Relaxed structures: Nb3WNi4Si4

Biaxial strain was applied to Nb3WNi4Si4 in the (001) plane. Positive strain is tensile. Indices refer to the conventional cell of the ordered crystal (Pm). The atoms and the rest of the lattice relaxed, so that the only stress is the imposed one.

Nb3WNi4Si4 (Pm), relaxed in LDA (SIESTA):
{"group": "Pm", "cell": {"a": 6.106, "b": 3.608, "c": 6.966, "beta": 90.6}, "sites": [["Nb", "1a", 0.4823, 0, 0.83], ["Nb", "1a", 0.9805, 0, 0.6745], ["Nb", "1b", 0.0165, 0.5, 0.3243], ["Ni", "1a", 0.3469, 0, 0.431], ["Ni", "1a", 0.843, 0, 0.0706], ["Ni", "1b", 0.1598, 0.5, 0.9312], ["Ni", "1b", 0.652, 0.5, 0.5679], ["Si", "1a", 0.219, 0, 0.1203], ["Si", "1a", 0.7132, 0, 0.379], ["Si", "1b", 0.282, 0.5, 0.6176], ["Si", "1b", 0.785, 0.5, 0.8854], ["W", "1b", 0.5199, 0.5, 0.1683]]}

Nb3WNi4Si4 (Pm), -0.8% biaxial strain in the (001) plane, relaxed in PBEsol (VASP):
{"group": "Pm", "cell": {"a": 6.097, "b": 3.601, "c": 7.06, "beta": 90.55}, "sites": [["Nb", "1a", 0.4817, 0, 0.831], ["Nb", "1a", 0.9795, 0, 0.6731], ["Nb", "1b", 0.0175, 0.5, 0.3255], ["Ni", "1a", 0.3459, 0, 0.4306], ["Ni", "1a", 0.8433, 0, 0.0709], ["Ni", "1b", 0.1597, 0.5, 0.9309], ["Ni", "1b", 0.6528, 0.5, 0.5686], ["Si", "1a", 0.2191, 0, 0.1211], ["Si", "1a", 0.7127, 0, 0.3781], ["Si", "1b", 0.2821, 0.5, 0.6186], ["Si", "1b", 0.7854, 0.5, 0.8848], ["W", "1b", 0.5204, 0.5, 0.1669]]}

Nb3WNi4Si4 (Pm), -0.8% biaxial strain in the (001) plane, relaxed in LDA (SIESTA):
{"group": "Pm", "cell": {"a": 6.058, "b": 3.58, "c": 7.018, "beta": 90.56}, "sites": [["Nb", "1a", 0.481, 0, 0.8311], ["Nb", "1a", 0.9788, 0, 0.673], ["Nb", "1b", 0.0181, 0.5, 0.3256], ["Ni", "1a", 0.3472, 0, 0.4314], ["Ni", "1a", 0.8444, 0, 0.0702], ["Ni", "1b", 0.1587, 0.5, 0.9316], ["Ni", "1b", 0.6515, 0.5, 0.5677], ["Si", "1a", 0.2197, 0, 0.1218], ["Si", "1a", 0.7135, 0, 0.3775], ["Si", "1b", 0.2816, 0.5, 0.6191], ["Si", "1b", 0.7846, 0.5, 0.884], ["W", "1b", 0.521, 0.5, 0.167]]}

Nb3WNi4Si4 (Pm), -1.6% biaxial strain in the (001) plane, relaxed in PBEsol (VASP):
{"group": "Pm", "cell": {"a": 6.048, "b": 3.572, "c": 7.116, "beta": 90.52}, "sites": [["Nb", "1a", 0.4802, 0, 0.8323], ["Nb", "1a", 0.9778, 0, 0.6715], ["Nb", "1b", 0.019, 0.5, 0.3269], ["Ni", "1a", 0.3464, 0, 0.431], ["Ni", "1a", 0.8447, 0, 0.0705], ["Ni", "1b", 0.1586, 0.5, 0.9313], ["Ni", "1b", 0.6521, 0.5, 0.5684], ["Si", "1a", 0.2197, 0, 0.1227], ["Si", "1a", 0.713, 0, 0.3765], ["Si", "1b", 0.2817, 0.5, 0.6201], ["Si", "1b", 0.7851, 0.5, 0.8833], ["W", "1b", 0.5217, 0.5, 0.1655]]}

Nb3WNi4Si4 (Pm), -1.6% biaxial strain in the (001) plane, relaxed in LDA (SIESTA):
{"group": "Pm", "cell": {"a": 6.009, "b": 3.551, "c": 7.074, "beta": 90.52}, "sites": [["Nb", "1a", 0.4796, 0, 0.8323], ["Nb", "1a", 0.9771, 0, 0.6714], ["Nb", "1b", 0.0196, 0.5, 0.327], ["Ni", "1a", 0.3476, 0, 0.4316], ["Ni", "1a", 0.8456, 0, 0.0699], ["Ni", "1b", 0.1577, 0.5, 0.9319], ["Ni", "1b", 0.651, 0.5, 0.5677], ["Si", "1a", 0.2202, 0, 0.1233], ["Si", "1a", 0.7138, 0, 0.376], ["Si", "1b", 0.2812, 0.5, 0.6205], ["Si", "1b", 0.7844, 0.5, 0.8827], ["W", "1b", 0.5222, 0.5, 0.1657]]}

Nb3WNi4Si4 (Pm), -2.4% biaxial strain in the (001) plane, relaxed in PBEsol (VASP):
{"group": "Pm", "cell": {"a": 5.998, "b": 3.543, "c": 7.175, "beta": 90.5}, "sites": [["Nb", "1a", 0.4787, 0, 0.8336], ["Nb", "1a", 0.9761, 0, 0.6699], ["Nb", "1b", 0.0206, 0.5, 0.3283], ["Ni", "1a", 0.3468, 0, 0.4313], ["Ni", "1a", 0.8461, 0, 0.0701], ["Ni", "1b", 0.1575, 0.5, 0.9318], ["Ni", "1b", 0.6515, 0.5, 0.5682], ["Si", "1a", 0.2203, 0, 0.1242], ["Si", "1a", 0.7133, 0, 0.3751], ["Si", "1b", 0.2813, 0.5, 0.6215], ["Si", "1b", 0.7848, 0.5, 0.8819], ["W", "1b", 0.523, 0.5, 0.1641]]}

Nb3WNi4Si4 (Pm), -2.4% biaxial strain in the (001) plane, relaxed in LDA (SIESTA):
{"group": "Pm", "cell": {"a": 5.96, "b": 3.522, "c": 7.132, "beta": 90.49}, "sites": [["Nb", "1a", 0.4781, 0, 0.8336], ["Nb", "1a", 0.9754, 0, 0.6699], ["Nb", "1b", 0.0211, 0.5, 0.3283], ["Ni", "1a", 0.3478, 0, 0.4319], ["Ni", "1a", 0.8469, 0, 0.0695], ["Ni", "1b", 0.1568, 0.5, 0.9324], ["Ni", "1b", 0.6506, 0.5, 0.5676], ["Si", "1a", 0.2208, 0, 0.1247], ["Si", "1a", 0.714, 0, 0.3746], ["Si", "1b", 0.2809, 0.5, 0.6219], ["Si", "1b", 0.7841, 0.5, 0.8813], ["W", "1b", 0.5235, 0.5, 0.1643]]}

Nb3WNi4Si4 (Pm), -2.4% biaxial strain in the (001) plane, other dimensions held, relaxed in PBEsol (VASP):
{"group": "Pm", "cell": {"a": 5.998, "b": 3.543, "c": 7.006, "beta": 90.57}, "sites": [["Nb", "1a", 0.4807, 0, 0.8308], ["Nb", "1a", 0.9788, 0, 0.6727], ["Nb", "1b", 0.0185, 0.5, 0.326], ["Ni", "1a", 0.3463, 0, 0.4309], ["Ni", "1a", 0.8443, 0, 0.0705], ["Ni", "1b", 0.1587, 0.5, 0.9311], ["Ni", "1b", 0.6524, 0.5, 0.5684], ["Si", "1a", 0.2193, 0, 0.1216], ["Si", "1a", 0.7135, 0, 0.3776], ["Si", "1b", 0.2817, 0.5, 0.6193], ["Si", "1b", 0.7848, 0.5, 0.8838], ["W", "1b", 0.521, 0.5, 0.1672]]}

Nb3WNi4Si4 (Pm), -2.4% biaxial strain in the (001) plane, other dimensions held, relaxed in LDA (SIESTA):
{"group": "Pm", "cell": {"a": 5.96, "b": 3.522, "c": 6.966, "beta": 90.58}, "sites": [["Nb", "1a", 0.4799, 0, 0.8309], ["Nb", "1a", 0.978, 0, 0.6726], ["Nb", "1b", 0.0191, 0.5, 0.3261], ["Ni", "1a", 0.3476, 0, 0.4317], ["Ni", "1a", 0.8455, 0, 0.0697], ["Ni", "1b", 0.1575, 0.5, 0.9318], ["Ni", "1b", 0.6512, 0.5, 0.5676], ["Si", "1a", 0.2201, 0, 0.1224], ["Si", "1a", 0.7144, 0, 0.3768], ["Si", "1b", 0.281, 0.5, 0.6199], ["Si", "1b", 0.7839, 0.5, 0.8831], ["W", "1b", 0.5217, 0.5, 0.1672]]}
